Relaxed structures: W2TiSi2C5

In W2TiSi2C5, one Si atom in 8 (site 2 of 2) was replaced by Ge or In. All runs used one cell of 40 atoms, in which the atoms and the lattice relaxed.

W2TiSi2C5 (R3m), relaxed in r2SCAN+SOC:
{"group": "R3m", "cell": {"a": 3.149, "c": 41.49}, "sites": [["C", "3a", 0, 0, 0.1294], ["C", "3a", 0, 0, 0.4029], ["C", "3a", 0, 0, 0.5962], ["C", "3a", 0, 0, 0.8693], ["C", "3a", 0, 0, 0.9994], ["Si", "3a", 0, 0, 0.082], ["Si", "3a", 0, 0, 0.5494], ["Ti", "3a", 0, 0, 0.3516], ["W", "3a", 0, 0, 0.8181], ["W", "3a", 0, 0, 0.9519]]}

Ge substituting for Si (site 2 of 2) in W2TiSi2C5 (R3m), 1 in 8, relaxed in r2SCAN:
{"group": "R3m", "cell": {"a": 6.315, "c": 41.593}, "sites": [["C", "3a", 0, 0, 0.1292], ["C", "3a", 0, 0, 0.403], ["C", "3a", 0, 0, 0.5985], ["C", "3a", 0, 0, 0.8691], ["C", "3a", 0, 0, 0.9993], ["C", "9b", 0.0002, 0.5001, 0.9998], ["C", "9b", 0.0012, 0.5006, 0.5961], ["C", "9b", 0.0104, 0.5052, 0.8685], ["C", "9b", 0.1667, 0.3334, 0.7362], ["C", "9b", 0.1676, 0.3351, 0.4626], ["Ge", "3a", 0, 0, 0.5493], ["Si", "3a", 0, 0, 0.0819], ["Si", "9b", 0.0004, 0.5002, 0.5494], ["Si", "9b", 0.1668, 0.3335, 0.4153], ["Ti", "3a", 0, 0, 0.3519], ["Ti", "9b", 0.1672, 0.3343, 0.6849], ["W", "3a", 0, 0, 0.8178], ["W", "3a", 0, 0, 0.9518], ["W", "9b", 0.0037, 0.5019, 0.9524], ["W", "9b", 0.1669, 0.3337, 0.151]]}

Ge substituting for Si (site 2 of 2) in W2TiSi2C5 (R3m), 1 in 8, relaxed in PBEsol:
{"group": "R3m", "cell": {"a": 6.284, "c": 41.544}, "sites": [["C", "3a", 0, 0, 0.0971], ["C", "3a", 0, 0, 0.371], ["C", "3a", 0, 0, 0.5006], ["C", "3a", 0, 0, 0.6312], ["C", "3a", 0, 0, 0.9014], ["C", "9b", 0.0001, 0.5, 0.0973], ["C", "9b", 0.0019, 0.5009, 0.3709], ["C", "9b", 0.1668, 0.3335, 0.8335], ["C", "9b", 0.1673, 0.3347, 0.2372], ["C", "9b", 0.1718, 0.3435, 0.9652], ["Ge", "3a", 0, 0, 0.9506], ["Si", "3a", 0, 0, 0.4183], ["Si", "9b", 0.0002, 0.5001, 0.4182], ["Si", "9b", 0.1669, 0.3338, 0.2839], ["Ti", "3a", 0, 0, 0.1478], ["Ti", "9b", 0.0012, 0.5006, 0.1481], ["W", "3a", 0, 0, 0.548], ["W", "3a", 0, 0, 0.682], ["W", "9b", 0.0002, 0.5001, 0.6823], ["W", "9b", 0.1687, 0.3375, 0.8808]]}

Ge substituting for Si (site 2 of 2) in W2TiSi2C5 (R3m), 1 in 8, relaxed in r2SCAN+SOC:
{"group": "R3m", "cell": {"a": 6.314, "c": 41.577}, "sites": [["C", "3a", 0, 0, 0.097], ["C", "3a", 0, 0, 0.371], ["C", "3a", 0, 0, 0.5007], ["C", "3a", 0, 0, 0.6309], ["C", "3a", 0, 0, 0.9015], ["C", "9b", 0.0013, 0.5006, 0.3707], ["C", "9b", 0.1667, 0.3334, 0.4305], ["C", "9b", 0.1668, 0.3337, 0.8335], ["C", "9b", 0.1672, 0.3344, 0.2372], ["C", "9b", 0.1718, 0.3437, 0.9649], ["Ge", "3a", 0, 0, 0.9507], ["Si", "3a", 0, 0, 0.4182], ["Si", "9b", 0.0002, 0.5001, 0.418], ["Si", "9b", 0.1668, 0.3336, 0.2839], ["Ti", "3a", 0, 0, 0.1481], ["Ti", "9b", 0.001, 0.5005, 0.1484], ["W", "3a", 0, 0, 0.5482], ["W", "3a", 0, 0, 0.6821], ["W", "9b", 0.167, 0.334, 0.0157], ["W", "9b", 0.1684, 0.3368, 0.881]]}

Ge substituting for Si (site 2 of 2) in W2TiSi2C5 (R3m), 1 in 8, relaxed in HISS:
{"group": "R3m", "cell": {"a": 6.281, "c": 41.216}, "sites": [["C", "3a", 0, 0, 0.1314], ["C", "3a", 0, 0, 0.4025], ["C", "3a", 0, 0, 0.5982], ["C", "3a", 0, 0, 0.8697], ["C", "3a", 0, 0, 0.9998], ["C", "9b", 0.0006, 0.5003, 0.0003], ["C", "9b", 0.0129, 0.5065, 0.8685], ["C", "9b", 0.1668, 0.3335, 0.9301], ["C", "9b", 0.1677, 0.3353, 0.7358], ["C", "9b", 0.1726, 0.3453, 0.4618], ["Ge", "3a", 0, 0, 0.5478], ["Si", "3a", 0, 0, 0.0825], ["Si", "9b", 0.0009, 0.5004, 0.5496], ["Si", "9b", 0.1671, 0.3342, 0.4147], ["Ti", "3a", 0, 0, 0.3515], ["Ti", "9b", 0.1671, 0.3342, 0.6845], ["W", "3a", 0, 0, 0.8182], ["W", "3a", 0, 0, 0.9523], ["W", "9b", 0.0006, 0.5003, 0.9526], ["W", "9b", 0.1745, 0.3491, 0.1508]]}

In substituting for Si (site 2 of 2) in W2TiSi2C5 (R3m), 1 in 8, relaxed in r2SCAN:
{"group": "R3m", "cell": {"a": 6.38, "c": 41.406}, "sites": [["C", "3a", 0, 0, 0.0966], ["C", "3a", 0, 0, 0.3687], ["C", "3a", 0, 0, 0.501], ["C", "3a", 0, 0, 0.6312], ["C", "3a", 0, 0, 0.8962], ["C", "9b", 0.0019, 0.5009, 0.097], ["C", "9b", 0.011, 0.5055, 0.3709], ["C", "9b", 0.167, 0.334, 0.8327], ["C", "9b", 0.1675, 0.3349, 0.2374], ["C", "9b", 0.1839, 0.3677, 0.9675], ["In", "3a", 0, 0, 0.9499], ["Si", "3a", 0, 0, 0.4175], ["Si", "9b", 0.0012, 0.5006, 0.4182], ["Si", "9b", 0.0014, 0.5007, 0.9512], ["Ti", "3a", 0, 0, 0.1478], ["Ti", "9b", 0.0036, 0.5018, 0.1486], ["W", "3a", 0, 0, 0.5489], ["W", "3a", 0, 0, 0.6822], ["W", "9b", 0.0105, 0.5052, 0.6829], ["W", "9b", 0.1717, 0.3433, 0.8803]]}

In substituting for Si (site 2 of 2) in W2TiSi2C5 (R3m), 1 in 8, relaxed in PBEsol:
{"group": "R3m", "cell": {"a": 6.346, "c": 41.383}, "sites": [["C", "3a", 0, 0, 0.1314], ["C", "3a", 0, 0, 0.4032], ["C", "3a", 0, 0, 0.6043], ["C", "3a", 0, 0, 0.8686], ["C", "3a", 0, 0, 0.999], ["C", "9b", 0.0001, 0.5001, 0.0008], ["C", "9b", 0.0023, 0.5011, 0.5958], ["C", "9b", 0.0331, 0.5165, 0.8656], ["C", "9b", 0.1677, 0.3354, 0.7362], ["C", "9b", 0.1722, 0.3445, 0.4622], ["In", "3a", 0, 0, 0.5508], ["Si", "3a", 0, 0, 0.0823], ["Si", "9b", 0.1669, 0.3338, 0.882], ["Si", "9b", 0.1672, 0.3344, 0.4149], ["Ti", "3a", 0, 0, 0.3524], ["Ti", "9b", 0.1688, 0.3375, 0.6851], ["W", "3a", 0, 0, 0.8179], ["W", "3a", 0, 0, 0.9513], ["W", "9b", 0.0122, 0.5061, 0.9532], ["W", "9b", 0.1719, 0.3439, 0.1504]]}

In substituting for Si (site 2 of 2) in W2TiSi2C5 (R3m), 1 in 8, relaxed in r2SCAN+SOC:
{"group": "R3m", "cell": {"a": 6.38, "c": 41.402}, "sites": [["C", "3a", 0, 0, 0.1312], ["C", "3a", 0, 0, 0.4033], ["C", "3a", 0, 0, 0.6039], ["C", "3a", 0, 0, 0.8688], ["C", "3a", 0, 0, 0.999], ["C", "9b", 0.0005, 0.5003, 0.0007], ["C", "9b", 0.0016, 0.5008, 0.5959], ["C", "9b", 0.0341, 0.5171, 0.8659], ["C", "9b", 0.1676, 0.3351, 0.7363], ["C", "9b", 0.1719, 0.3437, 0.4625], ["In", "3a", 0, 0, 0.5502], ["Si", "3a", 0, 0, 0.0825], ["Si", "9b", 0.1672, 0.3344, 0.4152], ["Si", "9b", 0.1675, 0.3349, 0.8821], ["Ti", "3a", 0, 0, 0.3522], ["Ti", "9b", 0.1685, 0.337, 0.6847], ["W", "3a", 0, 0, 0.8178], ["W", "3a", 0, 0, 0.9511], ["W", "9b", 0.0102, 0.5051, 0.953], ["W", "9b", 0.1716, 0.3433, 0.1504]]}

In substituting for Si (site 2 of 2) in W2TiSi2C5 (R3m), 1 in 8, relaxed in HSE06:
{"group": "R3m", "cell": {"a": 6.361, "c": 41.27}, "sites": [["C", "3a", 0, 0, 0.0969], ["C", "3a", 0, 0, 0.3685], ["C", "3a", 0, 0, 0.5006], ["C", "3a", 0, 0, 0.6311], ["C", "3a", 0, 0, 0.896], ["C", "9b", 0.002, 0.501, 0.0973], ["C", "9b", 0.0117, 0.5059, 0.371], ["C", "9b", 0.1669, 0.3338, 0.8324], ["C", "9b", 0.1678, 0.3356, 0.2372], ["C", "9b", 0.1838, 0.3676, 0.9675], ["In", "3a", 0, 0, 0.95], ["Si", "3a", 0, 0, 0.4176], ["Si", "9b", 0.001, 0.5005, 0.9513], ["Si", "9b", 0.0012, 0.5006, 0.4184], ["Ti", "3a", 0, 0, 0.1479], ["Ti", "9b", 0.004, 0.502, 0.1487], ["W", "3a", 0, 0, 0.5487], ["W", "3a", 0, 0, 0.6822], ["W", "9b", 0.0113, 0.5056, 0.6829], ["W", "9b", 0.1717, 0.3434, 0.8801]]}

In substituting for Si (site 2 of 2) in W2TiSi2C5 (R3m), 1 in 8, relaxed in HISS:
{"group": "R3m", "cell": {"a": 6.345, "c": 41.042}, "sites": [["C", "3a", 0, 0, 0.097], ["C", "3a", 0, 0, 0.3686], ["C", "3a", 0, 0, 0.5004], ["C", "3a", 0, 0, 0.6308], ["C", "3a", 0, 0, 0.8966], ["C", "9b", 0.0019, 0.5009, 0.0973], ["C", "9b", 0.0116, 0.5058, 0.3709], ["C", "9b", 0.1671, 0.3341, 0.8323], ["C", "9b", 0.1676, 0.3351, 0.237], ["C", "9b", 0.1838, 0.3677, 0.9672], ["In", "3a", 0, 0, 0.9506], ["Si", "3a", 0, 0, 0.4177], ["Si", "9b", 0.0012, 0.5006, 0.4184], ["Si", "9b", 0.0015, 0.5008, 0.9513], ["Ti", "3a", 0, 0, 0.1481], ["Ti", "9b", 0.0036, 0.5018, 0.149], ["W", "3a", 0, 0, 0.5485], ["W", "3a", 0, 0, 0.6822], ["W", "9b", 0.0109, 0.5054, 0.6829], ["W", "9b", 0.1707, 0.3415, 0.8801]]}
